Computed properties of PtMoO4 (P-1)

This crystal was built from NiMoO4 (P2/c) by replacing Ni by Pt, then rearranging the Pt and Mo atoms into a pattern of space group P-1.

Structure relaxed by r2SCAN in the program VASP. Relaxed separately: PBEsol (VASP) and the machine-learned potential PET-MAD-S 1.6.

Computing times, on virtual CPUs of a shared Intel Xeon server
Method | k-points | One run
r2SCAN (VASP) | 5×5×5 | not given
r2SCAN (GPAW) | 5×5×5 | 41 min on 8 CPUs
PBEsol (VASP) | 5×5×5 | not given
MS-PBEl (VASP) | 5×5×5 | not given
PET-MAD-S 1.6 | n/a | under 1 s on 1 CPU
PBEsol+DMFT (w2dynamics) | 6×6×6 | not given
One run is the wall time to compute the 24-atom cell from scratch, at fixed geometry with those k-points, plus any analysis of its bands, orbitals and charges, which differs between methods. DMFT's k-points and times are for primitive cells, which can have fewer atoms, and one run covers its bands and all the iterations of its loop.

The density of states is a broadened average over interpolated bands, and can be 20% or more from the value at the Fermi level itself.

The crystal is triclinic, P-1 (No. 2), with a = 6.790 Å, b = 6.849 Å, c = 7.269 Å, α = 116.9°, β = 112.4°, γ = 96.1°. Its sites are O 2i (0.374, 0.984, 0.126), 2i (0.883, 0.449, 0.109), 2i (0.490, 0.405, 0.136), 2i (0.036, 0.124, 0.884), 2i (0.217, 0.138, 0.601), 2i (0.251, 0.341, 0.359), 2i (0.841, 0.264, 0.370), 2i (0.645, 0.238, 0.606); Pt 2i (0.446, 0.704, 0.144), 2i (0.052, 0.793, 0.361); Mo 2i (0.940, 0.166, 0.123), 2i (0.550, 0.333, 0.372).

Property | r2SCAN | PBEsol | PET-MAD-S 1.6
Formation energy (eV/atom) | −1.344 | −1.287 | n/a
Volume per atom (Å³) | 10.93 | 10.80 | 10.86
Bulk modulus (GPa) | n/a | n/a | 226
Density of states within 0.4 eV of E_F (states/eV per atom) | 0.30 | 0.35 | n/a

It has no band gap in r2SCAN, and the states at the Fermi level are mainly Mo d and Pt d. Dynamical mean-field theory (PBEsol+DMFT in w2dynamics; U = 3.7 eV and J = 0.53 eV on Mo d; a static U of 8 eV on O p) describes the paramagnet at 600 K. Such results depend on U and J, and some true Mott insulators stay metals. The paramagnet is a Fermi liquid. It has a mass enhancement of 1.3 and no large unscreened d moment.

At 0 K, PET-MAD-S 1.6 finds no imaginary vibration at the zone centre. In r2SCAN another ordering, of space group P2/c, lies 19 meV/atom lower.